Relaxed structures: CaCuP

In CaCuP, every Ca atom was replaced by Mg, Sr or Cd. Each began in the structure of CaCuP, and the atoms and the lattice relaxed within its symmetry.

SrCuP (P63/mmc), held on the lattice of CaCuP, relaxed in PBEsol:
{"group": "P6_3/mmc", "cell": {"a": 3.98, "c": 7.802}, "sites": [["Cu", "2d", "1/3", "2/3", 0.75], ["P", "2c", "1/3", "2/3", 0.25], ["Sr", "2a", 0, 0, 0]]}
